Relaxed structures from a DFT study of interstitial Pt in TiO2 (I41/amd)

They can include metastable forms and reference structures, such as a clean host or a free molecule. Learned potentials proposed many of the starting structures, and made any amorphous part.

A periodic cell (O48PtTi24, charge +4), relaxed in r2SCAN:
73
Lattice="0 0 9.58 -7.5551 7.5551 0 -9.4438 -1.8888 4.79" pbc="T T T"
Ti -3.801 2.865 1.201
Ti -7.409 6.738 1.331
O -5.689 2.98 1.597
O -9.473 6.79 1.632
O -7.554 2.837 3.191
O -3.796 2.767 3.159
O -7.568 6.641 3.214
O -11.396 6.671 3.224
Ti -9.415 2.83 3.578
Ti -5.664 2.83 3.587
Ti -5.797 -0.921 3.659
Ti -9.505 6.643 3.663
O -5.75 0.948 3.997
O -1.893 0.949 4.017
O -9.447 0.95 4.004
O -13.174 4.731 4
O -9.443 4.735 3.989
O -5.61 4.729 3.995
O -9.354 -0.933 5.581
O -5.755 -0.944 5.587
O -13.176 2.832 5.566
O -9.469 2.838 5.571
O -5.608 2.836 5.585
O -9.471 6.604 5.597
Ti -13.22 4.722 5.914
Ti -9.41 4.7 5.923
Ti -5.564 4.705 5.926
Ti -9.449 0.985 6.021
Ti -5.694 0.955 5.994
Ti -1.946 0.955 6.01
O -11.34 0.904 6.386
O -3.805 0.947 6.394
O -7.56 1.022 6.427
O -15.089 4.613 6.392
O -11.349 4.702 6.375
O -7.519 4.666 6.36
O -5.667 0.803 7.985
O -9.458 0.991 7.99
O -1.927 0.977 7.99
O -9.437 4.551 7.953
O -13.272 4.836 7.984
O -5.597 4.783 7.965
Ti -7.367 4.594 8.243
Ti -11.511 4.604 8.256
Ti -11.35 0.913 8.354
Ti -7.553 0.917 8.385
Ti -3.813 1.009 8.372
Ti -15.142 4.728 8.457
O -7.625 -0.937 8.81
O -11.445 2.829 8.793
O -7.423 2.827 8.81
O -3.803 2.841 8.761
O -11.108 6.546 8.794
O -7.806 6.55 8.784
Pt -9.462 5.667 9.585
O -11.354 0.946 10.373
O -7.56 0.945 10.405
O -3.931 0.955 10.355
O -15.186 4.719 10.375
O -11.114 4.795 10.381
O -7.807 4.794 10.365
Ti -7.674 -0.955 10.784
Ti -11.294 2.764 10.772
Ti -7.547 2.773 10.796
Ti -11.548 6.742 10.927
O -5.762 -0.996 11.196
O -9.498 -0.906 11.201
O -9.431 2.812 11.176
O -13.168 2.961 11.163
O -7.635 -1.067 12.791
O -11.304 2.802 12.752
Ti -9.509 -0.866 13.177
Ti -13.129 2.85 13.171

A periodic cell (O48PtTi24, charge +2), relaxed in r2SCAN:
73
Lattice="0 0 9.58 -7.5551 7.5551 0 -9.4438 -1.8888 4.79" pbc="T T T"
Ti -3.738 2.88 1.194
Ti -7.442 6.732 1.198
O -9.444 6.741 1.435
O -5.626 2.79 1.607
O -7.573 2.814 3.147
O -11.314 6.626 3.147
O -7.572 6.617 3.147
O -3.77 2.864 3.188
Ti -5.675 -0.942 3.601
Ti -9.446 2.822 3.598
Ti -5.655 2.826 3.6
Ti -9.446 6.604 3.603
O -9.469 0.949 3.972
O -5.663 0.943 3.993
O -1.867 0.938 3.979
O -13.178 4.726 3.999
O -9.431 4.72 4.028
O -5.703 4.715 3.997
O -9.454 2.836 5.55
O -9.369 -0.894 5.57
O -5.66 -0.936 5.574
O -13.238 2.849 5.577
O -5.689 2.829 5.572
O -9.461 6.609 5.553
Ti -5.667 0.944 5.984
Ti -1.905 0.917 5.986
Ti -9.424 0.975 5.993
Ti -13.194 4.744 5.978
Ti -9.449 4.72 5.986
Ti -5.703 4.702 5.974
O -11.321 0.932 6.391
O -3.785 0.939 6.395
O -7.552 0.974 6.396
O -11.335 4.736 6.414
O -7.561 4.73 6.417
O -15.067 4.79 6.4
O -9.444 4.705 7.935
O -5.665 0.94 7.973
O -1.892 0.898 7.971
O -9.438 0.977 7.972
O -13.216 4.703 7.995
O -5.673 4.74 7.995
Ti -11.327 0.93 8.367
Ti -7.547 0.935 8.367
Ti -3.776 0.959 8.362
Ti -15.102 4.715 8.39
Ti -11.337 4.72 8.371
Ti -7.553 4.722 8.373
O -7.581 -0.953 8.781
O -11.335 2.846 8.82
O -3.74 2.842 8.778
O -7.536 2.85 8.819
O -11.35 6.593 8.819
O -7.568 6.596 8.824
O -11.404 0.902 10.362
O -7.515 0.904 10.363
O -3.829 0.992 10.36
O -15.11 4.711 10.367
O -11.453 4.722 10.524
O -7.432 4.728 10.534
Ti -7.595 -0.986 10.773
Ti -11.458 2.718 10.772
Ti -7.434 2.708 10.775
Pt -9.448 4.736 10.769
Ti -11.457 6.742 10.769
O -9.449 2.723 11.008
O -9.46 -0.923 11.18
O -5.711 -0.895 11.189
O -13.274 2.776 11.186
O -11.317 2.839 12.722
O -7.563 -0.987 12.767
Ti -9.448 -0.939 13.155
Ti -13.236 2.839 13.179

A periodic cell (O48PtTi24, charge +3, atomic moments summing to 0.9 μB), relaxed in r2SCAN:
73
Lattice="0 0 9.58 -7.5551 7.5551 0 -9.4438 -1.8888 4.79" pbc="T T T"
Ti -3.713 2.882 1.197
Ti -7.391 6.729 1.201
O -9.451 6.632 1.415
O -5.606 2.777 1.606
O -7.582 2.8 3.132
O -11.305 6.639 3.133
O -7.587 6.631 3.134
O -3.769 2.869 3.197
Ti -5.687 -0.938 3.614
Ti -5.65 2.822 3.609
Ti -9.436 2.805 3.657
Ti -9.455 6.637 3.662
O -9.464 0.934 3.988
O -5.66 0.943 3.998
O -1.875 0.952 3.988
O -13.167 4.726 3.995
O -9.432 4.721 4.015
O -5.714 4.715 3.993
O -9.414 -0.91 5.587
O -5.659 -0.935 5.576
O -13.227 2.848 5.574
O -9.443 2.832 5.563
O -5.701 2.829 5.574
O -9.468 6.616 5.565
Ti -5.667 0.945 5.99
Ti -1.913 0.938 6.008
Ti -9.419 0.954 6.011
Ti -13.179 4.743 5.964
Ti -9.443 4.721 5.982
Ti -5.712 4.7 5.962
O -11.315 0.95 6.402
O -7.553 0.952 6.396
O -3.786 0.963 6.395
O -11.333 4.739 6.404
O -7.56 4.742 6.405
O -15.054 4.775 6.394
O -9.441 4.699 7.926
O -5.664 0.936 7.978
O -1.895 0.892 7.974
O -9.436 0.982 7.976
O -13.225 4.706 7.989
O -5.662 4.737 7.988
Ti -11.358 4.73 8.348
Ti -7.547 0.933 8.369
Ti -11.326 0.95 8.374
Ti -3.781 0.958 8.366
Ti -15.106 4.717 8.401
Ti -7.529 4.718 8.352
O -7.583 -0.953 8.785
O -7.519 2.846 8.815
O -3.742 2.841 8.784
O -11.345 2.853 8.822
O -11.364 6.596 8.818
O -7.558 6.59 8.827
O -11.36 0.915 10.377
O -7.56 0.906 10.367
O -3.777 0.989 10.368
O -15.111 4.712 10.365
O -11.456 4.73 10.505
O -7.439 4.719 10.51
Pt -9.453 4.726 10.655
Ti -7.623 -0.989 10.774
Ti -11.502 2.723 10.774
Ti -7.383 2.696 10.77
Ti -11.515 6.752 10.773
O -9.441 2.812 10.986
O -9.465 -0.935 11.191
O -5.733 -0.876 11.189
O -13.282 2.781 11.181
O -11.3 2.827 12.709
O -7.564 -0.989 12.778
Ti -9.451 -0.951 13.163
Ti -13.227 2.834 13.189

A periodic cell (O48PtTi24, charge +5, atomic moments summing to 0.9 μB), relaxed in r2SCAN:
73
Lattice="0 0 9.58 -7.5551 7.5551 0 -9.4438 -1.8888 4.79" pbc="T T T"
Ti -3.8 2.88 1.206
Ti -7.355 6.732 1.31
O -9.479 6.809 1.545
O -5.687 2.997 1.599
O -7.551 2.817 3.191
O -3.793 2.784 3.162
O -7.592 6.621 3.174
O -11.371 6.659 3.191
Ti -9.406 2.813 3.571
Ti -5.66 2.829 3.591
Ti -5.802 -0.917 3.655
Ti -9.511 6.662 3.7
O -9.456 0.948 4.007
O -5.724 0.944 3.992
O -1.89 0.953 4.012
O -13.149 4.737 3.999
O -9.435 4.73 3.991
O -5.619 4.729 4.001
O -9.358 -0.939 5.585
O -5.742 -0.943 5.584
O -13.143 2.841 5.566
O -9.47 2.831 5.574
O -5.636 2.84 5.591
O -9.481 6.609 5.592
Ti -13.192 4.731 5.904
Ti -9.406 4.677 5.884
Ti -5.558 4.702 5.93
Ti -9.451 0.976 6.029
Ti -5.698 0.955 5.993
Ti -1.954 0.97 6.017
O -11.341 0.891 6.386
O -7.563 1.001 6.424
O -3.809 0.967 6.395
O -15.061 4.604 6.38
O -11.324 4.72 6.408
O -7.546 4.68 6.391
O -5.669 0.789 7.986
O -9.459 1.005 7.991
O -1.935 0.967 7.995
O -9.437 4.532 8.038
O -13.3 4.847 7.996
O -5.577 4.795 7.969
Ti -11.348 0.92 8.347
Ti -11.561 4.606 8.273
Ti -7.325 4.581 8.259
Ti -7.556 0.904 8.381
Ti -3.819 1.034 8.366
Ti -15.168 4.722 8.473
O -7.659 -0.944 8.811
O -11.444 2.834 8.79
O -7.417 2.821 8.807
O -3.809 2.851 8.761
O -11.116 6.545 8.805
O -7.808 6.545 8.788
Pt -9.459 5.676 9.58
O -11.347 0.947 10.37
O -7.551 0.935 10.405
O -3.942 0.965 10.357
O -15.211 4.714 10.378
O -11.105 4.794 10.376
O -7.804 4.793 10.357
Ti -7.691 -0.959 10.786
Ti -11.288 2.756 10.776
Ti -7.537 2.751 10.8
Ti -4.035 -0.795 10.903
O -5.782 -1.01 11.195
O -9.507 -0.902 11.21
O -9.423 2.819 11.17
O -13.166 2.964 11.156
O -11.295 2.798 12.744
O -7.637 -1.069 12.8
Ti -9.515 -0.86 13.178
Ti -13.11 2.855 13.172

A periodic cell (O96PtTi48, charge +4), relaxed in r2SCAN:
145
Lattice="0 -7.5551 9.58 0 7.5551 9.58 -11.3326 -7.5551 0" pbc="T T T"
O -3.537 -2.756 0.806
Ti -7.54 -4.719 1.19
Ti -11.146 -8.375 1.361
O -5.64 -4.611 1.587
O -1.888 -0.777 1.631
O -11.299 -8.449 3.227
O -7.535 -4.744 3.177
O -3.769 -4.74 3.181
O -3.809 -0.893 3.223
Ti -9.423 -4.742 3.581
Ti -5.664 -4.72 3.591
Ti -9.348 -8.499 3.676
Ti -5.762 -0.947 3.674
Ti -1.891 -0.933 3.681
O -9.421 -6.61 4.001
O -5.643 -6.605 3.997
O -5.655 -2.835 4.007
O -1.888 -2.823 3.974
O -1.886 0.947 4.006
O -9.41 -8.495 5.597
O -9.423 -4.72 5.58
O -5.644 -4.731 5.583
O -1.887 -4.721 5.569
O -5.7 -0.943 5.595
O -1.891 -0.937 5.586
O -1.891 2.829 5.576
Ti -9.347 -2.829 5.904
Ti -9.478 -10.408 5.975
Ti -9.425 -6.586 5.998
Ti -5.665 -6.616 5.987
Ti -5.632 -2.86 5.973
Ti -1.889 -2.856 5.974
Ti -1.888 0.976 6.016
O -11.327 -6.614 6.402
O -7.537 -6.59 6.403
O -3.77 -6.595 6.398
O -11.301 -2.885 6.354
O -7.522 -2.852 6.388
O -3.764 -2.818 6.389
O -0.015 -2.817 6.39
O -3.782 0.94 6.401
O -1.888 4.55 7.95
O -9.48 -10.391 7.973
O -5.64 -6.722 7.993
O -9.434 -6.619 7.974
O -1.887 -6.578 7.984
O -9.378 -2.752 7.975
O -5.632 -2.836 7.972
O -1.889 -2.845 7.967
O -5.674 0.935 7.972
O -1.887 1.009 7.99
Ti -11.146 -2.956 8.221
Ti -7.65 -10.389 8.402
Ti -11.316 -6.634 8.362
Ti -7.543 -6.614 8.388
Ti -3.77 -6.542 8.356
Ti -0.006 -6.544 8.36
Ti -7.464 -2.833 8.401
Ti -3.753 -2.817 8.377
Ti -0.028 -2.819 8.378
Ti -7.565 0.94 8.387
Ti -3.793 0.921 8.36
O -3.542 -8.577 8.773
O -7.611 -8.5 8.795
O -11.226 -4.717 8.807
O -7.538 -4.725 8.779
O -3.776 -4.721 8.779
O 0 -4.722 8.781
O -7.499 -0.944 8.795
O -3.758 -0.938 8.793
O -0.019 -0.939 8.794
O -3.881 2.836 8.808
O -0.234 6.533 8.774
Pt -1.887 5.671 9.572
O -11.226 -14.17 10.353
O -7.611 -10.388 10.365
O -11.331 -6.611 10.38
O -7.569 -6.608 10.38
O -3.88 -6.614 10.351
O -7.498 -2.833 10.364
O -3.757 -2.839 10.367
O -0.018 -2.839 10.368
O -7.538 0.947 10.379
O -3.775 0.943 10.38
O -0.237 4.799 10.386
Ti -11.314 -12.255 10.8
Ti -7.646 -8.497 10.757
Ti -7.56 -4.719 10.77
Ti -3.788 -4.699 10.798
Ti -3.752 -0.958 10.786
Ti -0.023 -0.959 10.786
Ti -7.464 -0.943 10.759
Ti -3.767 2.764 10.802
Ti -0.001 2.765 10.801
Ti -3.963 -8.374 10.935
O -9.433 -12.269 11.187
O -5.731 -8.579 11.183
O -9.477 -8.495 11.187
O -1.887 -4.789 11.171
O -5.672 -4.715 11.185
O -9.465 -4.611 11.166
O -9.377 -1.024 11.185
O -5.631 -0.941 11.187
O -1.887 -0.934 11.194
O -1.886 2.801 11.175
O -11.325 -12.274 12.76
O -7.586 -8.483 12.771
O -7.57 -4.743 12.756
O -3.781 -4.72 12.759
O -3.762 -0.963 12.771
O -0.011 -0.964 12.771
O -7.521 -0.927 12.771
O -0.003 2.818 12.76
Ti -1.888 -4.755 13.147
Ti -9.473 -8.476 13.185
Ti -9.442 -4.717 13.172
Ti -5.683 -4.745 13.161
Ti -5.633 -0.923 13.185
Ti -1.886 -0.928 13.184
Ti -1.885 2.829 13.171
O -9.407 -10.391 13.563
O -9.463 -6.603 13.576
O -5.685 -6.612 13.579
O -9.451 -2.832 13.588
O -5.7 -2.838 13.564
O -1.886 -2.843 13.576
O -1.885 0.938 13.59
O -9.452 -8.499 15.151
O -9.465 -4.728 15.162
O -5.688 -4.723 15.159
O -1.889 -0.958 15.186
O -5.659 -0.946 15.152
Ti -5.764 -2.832 15.486
Ti -1.889 -2.845 15.483
Ti -9.443 -6.612 15.566
Ti -5.685 -6.591 15.577
Ti -1.886 0.942 15.568
O -3.812 -2.886 15.936
O -7.572 -6.591 15.982
O -7.59 -2.851 15.969
O -0.004 0.959 15.979
O -9.467 -6.72 17.571
O -5.733 -2.756 17.557
Ti -3.965 -2.959 17.802
O -7.57 -4.725 18.36

A periodic cell (O96PtTi48, charge +2), relaxed in r2SCAN:
145
Lattice="0 -7.5551 9.58 0 7.5551 9.58 -11.3326 -7.5551 0" pbc="T T T"
O -3.898 -2.833 0.949
Ti -11.211 -8.38 1.199
Ti -7.599 -4.724 1.195
O -1.889 -0.819 1.447
O -5.711 -4.779 1.617
O -7.561 -4.711 3.2
O -3.76 -4.732 3.159
O -3.76 -0.931 3.159
O -0.018 -0.929 3.156
Ti -9.428 -8.491 3.614
Ti -9.449 -4.713 3.604
Ti -5.687 -4.721 3.617
Ti -5.686 -0.939 3.617
Ti -1.89 -0.937 3.634
O -9.451 -6.604 4.002
O -5.658 -6.61 4.003
O -5.647 -2.831 3.997
O -1.886 -2.833 4.049
O -1.887 0.946 3.994
O -9.442 -8.496 5.582
O -9.444 -4.718 5.586
O -5.669 -4.719 5.584
O -1.891 -4.733 5.574
O -5.669 -0.943 5.584
O -1.891 -0.934 5.575
O -1.889 2.835 5.57
Ti -9.442 -10.383 5.988
Ti -9.434 -6.602 5.987
Ti -5.675 -6.614 5.989
Ti -9.421 -2.828 5.982
Ti -5.667 -2.831 5.992
Ti -1.889 -2.834 6.002
Ti -1.888 0.962 5.99
O -7.555 -6.609 6.394
O -3.777 -6.613 6.395
O -11.322 -2.83 6.398
O -7.552 -2.832 6.397
O -3.777 -2.832 6.391
O 0.001 -2.831 6.389
O -3.776 0.947 6.395
O 0 0.947 6.393
O -1.887 4.718 7.917
O -9.445 -10.386 7.973
O -9.442 -6.599 7.973
O -5.665 -6.621 7.974
O -1.888 -6.641 7.976
O -9.438 -2.831 7.981
O -5.662 -2.833 7.976
O -1.888 -2.833 7.975
O -5.665 0.954 7.974
O -1.888 0.976 7.977
Ti -11.318 -2.831 8.336
Ti -11.33 -10.386 8.361
Ti -7.561 -10.39 8.388
Ti -11.327 -6.62 8.358
Ti -7.554 -6.612 8.386
Ti -3.78 -6.6 8.361
Ti -7.545 -2.834 8.388
Ti -3.777 -2.832 8.365
Ti -7.553 0.944 8.385
Ti -3.78 0.933 8.361
O -7.57 -8.501 8.792
O -3.788 -8.521 8.82
O -11.319 -4.7 8.817
O -7.537 -4.721 8.792
O -3.76 -4.723 8.773
O -0.014 -4.721 8.772
O -11.322 -0.963 8.817
O -7.536 -0.945 8.792
O -3.76 -0.943 8.775
O -0.014 -0.942 8.773
O -3.789 2.853 8.82
O -11.265 -14.122 10.359
O -7.537 -10.389 10.374
O -11.268 -6.65 10.361
O -7.556 -6.611 10.368
O -3.846 -6.569 10.363
O -7.575 -2.833 10.374
O -3.777 -2.833 10.361
O -0.001 -2.832 10.359
O -7.555 0.945 10.367
O -3.843 0.904 10.363
O -11.213 -2.83 10.528
Ti -7.598 -8.499 10.775
Ti -3.903 -8.381 10.78
Ti -11.209 -4.837 10.778
Ti -7.512 -4.723 10.774
Ti -3.773 -4.691 10.775
Ti -0.004 -4.69 10.774
Ti -3.774 -0.974 10.778
Ti -0.003 -0.974 10.775
Ti -7.513 -0.942 10.774
Ti -3.903 2.717 10.781
Pt -1.89 4.726 10.776
O -1.89 2.716 11.025
O -9.452 -12.253 11.191
O -9.451 -8.519 11.191
O -5.711 -8.441 11.197
O -9.401 -4.778 11.195
O -5.659 -4.699 11.19
O -1.889 -4.739 11.171
O -5.66 -0.964 11.191
O -9.401 -0.883 11.195
O -1.888 -0.929 11.172
O -0.019 2.823 12.736
O -7.561 -8.507 12.78
O -7.551 -4.711 12.779
O -3.774 -4.715 12.758
O -0.004 -4.715 12.758
O -7.551 -0.952 12.779
O -3.774 -0.951 12.76
O -0.003 -0.95 12.759
Ti -9.448 -8.498 13.184
Ti -9.427 -4.718 13.194
Ti -5.663 -4.717 13.183
Ti -1.888 -4.722 13.165
Ti -1.888 -0.95 13.164
Ti -5.664 -0.946 13.183
Ti -1.889 2.818 13.214
O -9.454 -10.384 13.588
O -9.451 -6.608 13.582
O -5.658 -6.606 13.583
O -9.463 -2.828 13.574
O -5.655 -2.831 13.587
O -1.888 -2.834 13.56
O -1.888 0.941 13.573
O -1.888 -0.948 15.15
O -9.442 -8.495 15.165
O -9.442 -4.716 15.161
O -5.667 -4.72 15.165
O -5.669 -0.942 15.165
Ti -1.887 -2.835 15.544
Ti -9.435 -6.61 15.567
Ti -5.674 -6.603 15.569
Ti -5.688 -2.831 15.562
Ti -1.889 0.924 15.57
O -7.554 -6.607 15.973
O -7.557 -2.831 15.976
O -3.786 -2.831 15.979
O 0 0.946 15.971
O -9.443 -6.621 17.552
O -5.669 -2.834 17.561
Ti -11.327 -6.598 17.937
Ti -3.788 -2.834 17.918
O -7.572 -4.722 18.372

A periodic cell (O96PtTi48, charge +3, atomic moments summing to 0.9 μB), relaxed in r2SCAN:
145
Lattice="0 -7.5551 9.58 0 7.5551 9.58 -11.3326 -7.5551 0" pbc="T T T"
O -3.901 -2.834 0.925
Ti -11.159 -8.375 1.2
Ti -7.628 -4.722 1.188
O -1.894 -0.927 1.419
O -5.731 -4.772 1.612
O -3.752 -4.744 3.14
O -3.753 -0.918 3.141
O -0.034 -0.917 3.14
O -7.567 -4.71 3.2
Ti -9.423 -8.492 3.625
Ti -9.457 -4.717 3.61
Ti -5.697 -4.72 3.626
Ti -5.699 -0.939 3.627
Ti -1.896 -0.914 3.685
O -9.458 -6.607 4.002
O -5.656 -6.607 4.002
O -5.635 -2.83 3.991
O -1.891 -2.833 4.028
O -1.891 0.956 4.002
O -9.446 -8.495 5.578
O -9.442 -4.718 5.587
O -5.669 -4.72 5.58
O -1.891 -4.737 5.58
O -5.669 -0.941 5.58
O -1.894 -0.929 5.582
O -1.891 2.841 5.581
Ti -9.454 -10.384 5.982
Ti -9.434 -6.598 5.989
Ti -5.679 -6.616 5.99
Ti -9.404 -2.828 5.975
Ti -5.661 -2.831 5.987
Ti -1.891 -2.834 5.997
Ti -1.891 0.99 6.007
O -7.556 -6.609 6.393
O -3.779 -6.611 6.395
O -11.315 -2.831 6.39
O -7.542 -2.832 6.392
O -3.774 -2.833 6.386
O -0.008 -2.831 6.383
O -3.779 0.946 6.396
O -0.002 0.945 6.394
O -1.891 4.716 7.923
O -9.455 -10.388 7.967
O -1.89 -6.656 7.977
O -9.444 -6.599 7.974
O -5.668 -6.622 7.975
O -9.425 -2.831 7.977
O -5.658 -2.833 7.971
O -1.89 -2.835 7.967
O -5.669 0.954 7.975
O -1.89 0.989 7.979
Ti -11.29 -2.832 8.309
Ti -7.578 -10.39 8.388
Ti -11.328 -6.622 8.353
Ti -7.556 -6.612 8.388
Ti -3.784 -6.6 8.355
Ti -7.535 -2.834 8.391
Ti -3.777 -2.833 8.363
Ti -0.003 -2.834 8.359
Ti -7.556 0.943 8.387
Ti -3.785 0.933 8.356
O -7.58 -8.501 8.791
O -3.809 -8.522 8.815
O -11.302 -4.702 8.815
O -7.533 -4.721 8.792
O -3.764 -4.726 8.777
O -0.015 -4.725 8.776
O -11.307 -0.966 8.815
O -7.531 -0.945 8.792
O -3.763 -0.942 8.778
O -0.015 -0.942 8.776
O -3.811 2.853 8.815
O -11.312 -14.133 10.367
O -7.557 -10.388 10.373
O -11.313 -6.646 10.368
O -7.559 -6.611 10.367
O -3.804 -6.579 10.368
O -7.56 -2.832 10.375
O -3.78 -2.834 10.359
O -0.003 -2.834 10.357
O -7.559 0.945 10.368
O -3.804 0.91 10.369
O -11.22 -2.833 10.505
Pt -1.894 4.722 10.651
Ti -7.627 -8.497 10.768
Ti -3.961 -8.375 10.777
Ti -11.159 -4.85 10.776
Ti -7.491 -4.722 10.768
Ti -3.767 -4.69 10.777
Ti -0.017 -4.69 10.776
Ti -3.767 -0.978 10.78
Ti -0.016 -0.981 10.777
Ti -7.491 -0.94 10.768
Ti -3.961 2.709 10.777
O -1.893 2.814 10.996
O -9.464 -12.271 11.191
O -9.463 -8.505 11.191
O -5.731 -8.449 11.192
O -9.388 -4.771 11.19
O -5.654 -4.718 11.19
O -1.892 -4.727 11.176
O -9.389 -0.894 11.19
O -5.654 -0.949 11.191
O -1.891 -0.944 11.178
O -0.034 2.81 12.72
O -7.567 -8.506 12.78
O -7.551 -4.71 12.78
O -3.775 -4.712 12.76
O -0.009 -4.711 12.76
O -7.551 -0.95 12.78
O -3.775 -0.954 12.762
O -0.008 -0.954 12.761
Ti -9.457 -8.495 13.19
Ti -9.422 -4.719 13.204
Ti -5.661 -4.72 13.189
Ti -1.891 -4.711 13.167
Ti -1.891 -0.959 13.169
Ti -5.662 -0.941 13.189
Ti -1.892 2.803 13.264
O -9.453 -10.384 13.587
O -9.459 -6.606 13.581
O -5.657 -6.609 13.583
O -9.482 -2.829 13.568
O -5.663 -2.831 13.585
O -1.891 -2.835 13.572
O -1.892 0.932 13.58
O -9.44 -8.495 15.166
O -9.446 -4.718 15.158
O -5.672 -4.72 15.165
O -1.89 -0.955 15.161
O -5.674 -0.941 15.165
Ti -9.435 -6.614 15.569
Ti -5.68 -6.599 15.571
Ti -5.71 -2.829 15.552
Ti -1.889 -2.835 15.563
Ti -1.891 0.898 15.583
O -7.557 -6.607 15.973
O -7.572 -2.831 15.969
O -3.798 -2.83 15.969
O -0.003 0.945 15.972
O -9.445 -6.623 17.554
O -5.689 -2.835 17.554
Ti -11.328 -6.602 17.933
Ti -3.824 -2.833 17.886
O -7.582 -4.721 18.371

A periodic cell (O96PtTi48, charge +5, atomic moments summing to 0.9 μB), relaxed in r2SCAN:
145
Lattice="0 -7.5551 9.58 0 7.5551 9.58 -11.3326 -7.5551 0" pbc="T T T"
O -3.541 -2.757 0.804
Ti -7.538 -4.719 1.189
Ti -11.101 -8.373 1.341
O -5.639 -4.602 1.586
O -1.887 -0.755 1.551
O -11.316 -8.454 3.194
O -7.536 -4.746 3.178
O -3.768 -4.748 3.181
O -3.792 -0.899 3.195
Ti -9.424 -4.741 3.579
Ti -5.669 -4.715 3.59
Ti -9.343 -8.497 3.68
Ti -1.893 -0.929 3.711
O -9.437 -6.608 3.999
O -5.64 -6.602 4.001
O -5.645 -2.831 4.003
O -1.884 -2.821 3.967
O -1.882 0.951 3.999
O -9.409 -8.494 5.593
O -9.442 -4.718 5.584
O -5.647 -4.726 5.582
O -1.891 -4.718 5.568
O -5.71 -0.94 5.591
O -1.897 -0.935 5.577
O -1.895 2.826 5.583
Ti -9.337 -2.83 5.902
Ti -9.48 -10.411 5.97
Ti -9.428 -6.584 5.998
Ti -5.672 -6.61 5.987
Ti -5.629 -2.859 5.968
Ti -1.889 -2.869 5.974
Ti -1.889 0.987 6.026
O -7.541 -6.585 6.403
O -3.772 -6.583 6.401
O -11.319 -2.877 6.387
O -7.523 -2.852 6.383
O -3.762 -2.81 6.385
O -0.02 -2.807 6.385
O -3.782 0.928 6.401
O 0.001 0.927 6.401
O -9.49 -10.394 7.968
O -5.644 -6.729 7.997
O -9.439 -6.611 7.974
O -1.89 -6.589 7.989
O -9.357 -2.752 7.986
O -5.624 -2.84 7.969
O -1.891 -2.848 7.963
O -5.674 0.941 7.972
O -1.89 1.01 7.99
O -1.891 4.53 8.03
Ti -11.104 -2.961 8.24
Ti -3.776 -6.529 8.349
Ti -0.008 -6.527 8.348
Ti -7.671 -10.392 8.406
Ti -11.316 -6.642 8.361
Ti -7.546 -6.614 8.39
Ti -7.442 -2.838 8.407
Ti -3.751 -2.815 8.376
Ti -0.033 -2.815 8.375
Ti -7.569 0.939 8.389
Ti -3.797 0.912 8.359
O -3.539 -8.578 8.779
O -7.633 -8.499 8.798
O -11.235 -4.719 8.804
O -7.535 -4.727 8.781
O -3.778 -4.721 8.78
O -0.006 -4.719 8.779
O -7.485 -0.945 8.795
O -3.758 -0.941 8.796
O -0.025 -0.94 8.795
O -3.88 2.834 8.806
O -0.241 6.534 8.777
Pt -1.889 5.66 9.583
O -11.23 -14.17 10.354
O -7.626 -10.388 10.366
O -11.331 -6.613 10.382
O -7.575 -6.607 10.381
O -3.874 -6.616 10.357
O -7.478 -2.834 10.364
O -3.752 -2.839 10.368
O -0.021 -2.838 10.367
O -7.532 0.947 10.379
O -3.772 0.941 10.383
O -0.235 4.8 10.381
Ti -11.311 -12.248 10.802
Ti -7.669 -8.495 10.754
Ti -7.561 -4.721 10.771
Ti -3.792 -4.693 10.801
Ti -3.748 -0.961 10.79
Ti -0.027 -0.963 10.789
Ti -7.442 -0.94 10.756
Ti -3.766 2.75 10.812
Ti 0.001 2.752 10.81
Ti -4.007 -8.375 10.922
O -9.434 -12.275 11.187
O -5.754 -8.581 11.176
O -9.486 -8.493 11.193
O -1.886 -4.792 11.172
O -5.669 -4.722 11.187
O -9.465 -4.603 11.165
O -9.355 -1.028 11.175
O -5.622 -0.938 11.195
O -1.887 -0.93 11.199
O -1.886 2.808 11.172
O -11.327 -12.26 12.76
O -7.588 -8.479 12.779
O -7.568 -4.744 12.759
O -3.777 -4.703 12.76
O -3.76 -0.97 12.778
O -0.016 -0.968 12.777
O -7.521 -0.921 12.776
O -0.003 2.808 12.76
Ti -1.887 -4.766 13.138
Ti -9.479 -8.474 13.193
Ti -9.438 -4.717 13.175
Ti -5.681 -4.742 13.162
Ti -5.634 -0.916 13.193
Ti -1.89 -0.91 13.185
Ti -1.885 2.834 13.17
Ti -5.774 -8.497 13.261
O -9.4 -10.39 13.569
O -9.462 -6.603 13.579
O -5.668 -6.61 13.575
O -9.458 -2.829 13.584
O -5.703 -2.835 13.569
O -1.881 -2.843 13.585
O -1.884 0.94 13.592
O -9.464 -8.498 15.158
O -9.47 -4.726 15.16
O -5.674 -4.72 15.162
O -1.895 -0.957 15.194
O -5.654 -0.943 15.158
Ti -5.772 -2.829 15.482
Ti -1.887 -2.848 15.45
Ti -9.441 -6.611 15.568
Ti -5.685 -6.586 15.579
Ti -1.89 0.942 15.57
O -7.573 -6.585 15.98
O -7.592 -2.851 15.965
O -3.796 -2.878 15.966
O -0.008 0.97 15.979
O -9.47 -6.728 17.573
O -5.755 -2.75 17.566
Ti -4.008 -2.964 17.82
O -7.577 -4.726 18.36
